Relaxed structures: InGa5As6

In InGa5As6, one Ga atom in 20 (site 2 of 5) was replaced by Mg, Zn or Ge. All runs used one cell of 48 atoms, in which the atoms and the lattice relaxed.

InGa5As6 (P3m1), relaxed in r2SCAN+D3(BJ)-ATM:
{"group": "P3m1", "cell": {"a": 4.028, "c": 19.987}, "sites": [["As", "1a", 0, 0, 0.0513], ["As", "1a", 0, 0, 0.3771], ["As", "1a", 0, 0, 0.7039], ["As", "1c", "2/3", "1/3", 0.2136], ["As", "1c", "2/3", "1/3", 0.5405], ["As", "1c", "2/3", "1/3", 0.8673], ["Ga", "1a", 0, 0, 0.1732], ["Ga", "1a", 0, 0, 0.4999], ["Ga", "1a", 0, 0, 0.8268], ["Ga", "1c", "2/3", "1/3", 0.3365], ["Ga", "1c", "2/3", "1/3", 0.6633], ["In", "1c", "2/3", "1/3", 0.9987]]}

Zn substituting for Ga (site 2 of 5) in InGa5As6 (P3m1), 1 in 20, relaxed in r2SCAN:
{"group": "P3m1", "cell": {"a": 8.067, "c": 20.1}, "sites": [["As", "1a", 0, 0, 0.2955], ["As", "1a", 0, 0, 0.6225], ["As", "1a", 0, 0, 0.9491], ["As", "1b", "1/3", "2/3", 0.1338], ["As", "1b", "1/3", "2/3", 0.4586], ["As", "1b", "1/3", "2/3", 0.786], ["As", "3d", 0.0002, 0.5001, 0.6227], ["As", "3d", 0.0002, 0.5001, 0.9481], ["As", "3d", 0.3298, 0.1649, 0.1331], ["As", "3d", 0.333, 0.1665, 0.7861], ["As", "3d", 0.334, 0.167, 0.4595], ["As", "3d", 0.5006, 0.0013, 0.2954], ["Ga", "1a", 0, 0, 0.4996], ["Ga", "1a", 0, 0, 0.8275], ["Ga", "1b", "1/3", "2/3", 0.3352], ["Ga", "1b", "1/3", "2/3", 0.6633], ["Ga", "3d", 0.0001, 0.5001, 0.8266], ["Ga", "3d", 0.0003, 0.5001, 0.4999], ["Ga", "3d", 0.3303, 0.1651, 0.3367], ["Ga", "3d", 0.3331, 0.1666, 0.6633], ["Ga", "3d", 0.5026, 0.0052, 0.1722], ["In", "1b", "1/3", "2/3", 0.0034], ["In", "3d", 0.3352, 0.1676, 0.004], ["Zn", "1a", 0, 0, 0.1745]]}

Zn substituting for Ga (site 2 of 5) in InGa5As6 (P3m1), 1 in 20, relaxed in PBEsol:
{"group": "P3m1", "cell": {"a": 8.051, "c": 20.05}, "sites": [["As", "1a", 0, 0, 0.295], ["As", "1a", 0, 0, 0.6225], ["As", "1a", 0, 0, 0.9493], ["As", "1b", "1/3", "2/3", 0.134], ["As", "1b", "1/3", "2/3", 0.4584], ["As", "1b", "1/3", "2/3", 0.7861], ["As", "3d", 0.0002, 0.5001, 0.6227], ["As", "3d", 0.0003, 0.5002, 0.9484], ["As", "3d", 0.3284, 0.1642, 0.1334], ["As", "3d", 0.333, 0.1665, 0.7862], ["As", "3d", 0.334, 0.167, 0.4594], ["As", "3d", 0.5007, 0.0014, 0.2952], ["Ga", "1a", 0, 0, 0.4994], ["Ga", "1a", 0, 0, 0.8276], ["Ga", "1b", "1/3", "2/3", 0.3349], ["Ga", "1b", "1/3", "2/3", 0.6633], ["Ga", "3d", 0.0001, 0.5001, 0.8267], ["Ga", "3d", 0.0004, 0.5002, 0.4998], ["Ga", "3d", 0.3303, 0.1651, 0.3365], ["Ga", "3d", 0.3331, 0.1665, 0.6633], ["Ga", "3d", 0.5028, 0.0056, 0.1719], ["In", "1b", "1/3", "2/3", 0.0039], ["In", "3d", 0.3352, 0.1676, 0.0043], ["Zn", "1a", 0, 0, 0.1743]]}

Zn substituting for Ga (site 2 of 5) in InGa5As6 (P3m1), 1 in 20, relaxed in r2SCAN+D3(BJ)-ATM:
{"group": "P3m1", "cell": {"a": 8.035, "c": 20.029}, "sites": [["As", "1a", 0, 0, 0.2954], ["As", "1a", 0, 0, 0.6225], ["As", "1a", 0, 0, 0.949], ["As", "1b", "1/3", "2/3", 0.1339], ["As", "1b", "1/3", "2/3", 0.4586], ["As", "1b", "1/3", "2/3", 0.7859], ["As", "3d", 0.0002, 0.5001, 0.6227], ["As", "3d", 0.0002, 0.5001, 0.948], ["As", "3d", 0.3295, 0.1648, 0.1333], ["As", "3d", 0.333, 0.1665, 0.7861], ["As", "3d", 0.334, 0.167, 0.4595], ["As", "3d", 0.5007, 0.0013, 0.2954], ["Ga", "1a", 0, 0, 0.4996], ["Ga", "1a", 0, 0, 0.8274], ["Ga", "1b", "1/3", "2/3", 0.3352], ["Ga", "1b", "1/3", "2/3", 0.6633], ["Ga", "3d", 0.0001, 0.5001, 0.8266], ["Ga", "3d", 0.0003, 0.5002, 0.4999], ["Ga", "3d", 0.3303, 0.1652, 0.3367], ["Ga", "3d", 0.3331, 0.1665, 0.6633], ["Ga", "3d", 0.5026, 0.0052, 0.1722], ["In", "1b", "1/3", "2/3", 0.0037], ["In", "3d", 0.3351, 0.1676, 0.0041], ["Zn", "1a", 0, 0, 0.1745]]}

Ge substituting for Ga (site 2 of 5) in InGa5As6 (P3m1), 1 in 20, spin-polarized, relaxed in r2SCAN:
{"group": "P3m1", "cell": {"a": 8.126, "c": 20.035}, "sites": [["As", "1a", 0, 0, 0.297], ["As", "1a", 0, 0, 0.6232], ["As", "1a", 0, 0, 0.9488], ["As", "1b", "1/3", "2/3", 0.1325], ["As", "1b", "1/3", "2/3", 0.4606], ["As", "1b", "1/3", "2/3", 0.7862], ["As", "3d", 0.0004, 0.5002, 0.9486], ["As", "3d", 0.001, 0.5005, 0.2972], ["As", "3d", 0.3328, 0.1664, 0.4597], ["As", "3d", 0.3334, 0.1667, 0.7863], ["As", "3d", 0.3391, 0.1695, 0.1328], ["As", "3d", 0.5002, 0.0003, 0.6229], ["Ga", "1a", 0, 0, 0.5002], ["Ga", "1a", 0, 0, 0.8257], ["Ga", "1b", "1/3", "2/3", 0.3381], ["Ga", "1b", "1/3", "2/3", 0.6627], ["Ga", "3d", 0.0001, 0.5, 0.8258], ["Ga", "3d", 0.0035, 0.5017, 0.1749], ["Ga", "3d", 0.3334, 0.1667, 0.6629], ["Ga", "3d", 0.3355, 0.1677, 0.3368], ["Ga", "3d", 0.5002, 0.0004, 0.4999], ["Ge", "1a", 0, 0, 0.1725], ["In", "1b", "1/3", "2/3", 0.0004], ["In", "3d", 0.3336, 0.1668, 0]]}

Ge substituting for Ga (site 2 of 5) in InGa5As6 (P3m1), 1 in 20, spin-polarized, relaxed in PBEsol:
{"group": "P3m1", "cell": {"a": 8.112, "c": 19.977}, "sites": [["As", "1a", 0, 0, 0.297], ["As", "1a", 0, 0, 0.6233], ["As", "1a", 0, 0, 0.9488], ["As", "1b", "1/3", "2/3", 0.1322], ["As", "1b", "1/3", "2/3", 0.4609], ["As", "1b", "1/3", "2/3", 0.7862], ["As", "3d", 0.0002, 0.5001, 0.9488], ["As", "3d", 0.0013, 0.5006, 0.2973], ["As", "3d", 0.3327, 0.1663, 0.4598], ["As", "3d", 0.3334, 0.1667, 0.7864], ["As", "3d", 0.3391, 0.1695, 0.1329], ["As", "3d", 0.5002, 0.0004, 0.6231], ["Ga", "1a", 0, 0, 0.5002], ["Ga", "1a", 0, 0, 0.8255], ["Ga", "1b", "1/3", "2/3", 0.3382], ["Ga", "1b", "1/3", "2/3", 0.6625], ["Ga", "3d", 0.0001, 0.5, 0.8257], ["Ga", "3d", 0.0039, 0.502, 0.1748], ["Ga", "3d", 0.3335, 0.1667, 0.6628], ["Ga", "3d", 0.3354, 0.1677, 0.3366], ["Ga", "3d", 0.5003, 0.0005, 0.4998], ["Ge", "1a", 0, 0, 0.1723], ["In", "1b", "1/3", "2/3", 0.0003], ["In", "3d", 0.3333, 0.1666, 0.0002]]}
